Relaxed structures: CuCl

In CuCl, every Cl atom was replaced by F, Br or I. Each began in the structure of CuCl, and the atoms and the lattice relaxed within its symmetry.

CuF (P63mc), unstable to distortion according to a learned potential, relaxed in PBE (VASP):
{"group": "P6_3mc", "cell": {"a": 2.861, "c": 6.815}, "sites": [["Cu", "2b", "1/3", "2/3", 0.0462], ["F", "2b", "1/3", "2/3", 0.3298]]}
